LaRu2Cu2C (P4/mmm)

LaRu2Cu2C was derived from LaRu2Zn2C (P4/mmm) by replacing Zn by Cu.

Method
Structure relaxed by r2SCAN in our DFT code. Relaxed separately: the hybrid HSE06 (our DFT code), PBEsol (our DFT code) and the machine-learned potential PET-OMAD-S.

Computing times, on virtual CPUs of a shared AMD EPYC server
Method | k-points | One run
r2SCAN (our DFT code) | 9×9×7 | 39 s on 1 CPU
r2SCAN (VASP) | 9×9×7 | not given
PBEsol (our DFT code) | 9×9×7 | 22 s on 1 CPU
r2SCAN-L (VASP) | 9×9×7 | not given
r2SCAN+SOC (our DFT code) | 9×9×7 | 64 s on 1 CPU
HSE06 (our DFT code) | 7×7×6 | 34 s on 4 CPUs
PET-OMAD-S | n/a | under 1 s on 1 CPU
One run is the wall time to compute the 6-atom cell from scratch, at fixed geometry with those k-points, plus any analysis of its bands, orbitals and charges, which differs between methods.

The formation energy's elemental references include diamond-cubic C. HSE06 tends to make a metal's bands too wide and its moments too large, so a GGA is often nearer to measurement. The density of states is a broadened average over interpolated bands, and can be 20% or more from the value at the Fermi level itself.

Structure
{"space_group": "P4/mmm (No. 123)", "abc_angstrom": [4.051, 4.051, 5.573], "angles": [90, 90, 90], "sites": [["C", "1b", 0, 0, 0.5], ["Cu", "2h", 0.5, 0.5, 0.2157], ["Ru", "2e", 0, 0.5, 0.5], ["La", "1a", 0, 0, 0]]}

Properties
Property | r2SCAN | HSE06 | PBEsol | PET-OMAD-S
Formation energy (eV/atom) | −0.120 | −0.114 | −0.072 | −0.070
Volume per atom (Å³) | 15.25 | 15.18 | 14.90 | 14.90
Bulk modulus (GPa) | n/a | n/a | 175 | 165
Density of states at E_F (states/eV per atom) | 0.79 | 0.59 | 0.81 | n/a
Shear modulus (GPa) | n/a | n/a | 68 | 58
Debye temperature from elasticity (K) | n/a | n/a | 374 | 345
Highest phonon at Γ (cm⁻¹) | n/a | n/a | 497 | 479

It has no band gap in r2SCAN, and the states at the Fermi level are mainly Ru d. It has none in HSE06 either.

Stability
At 0 K, PBEsol finds no imaginary vibration at the zone centre, though PET-OMAD-S finds a vibration that is very soft or unstable.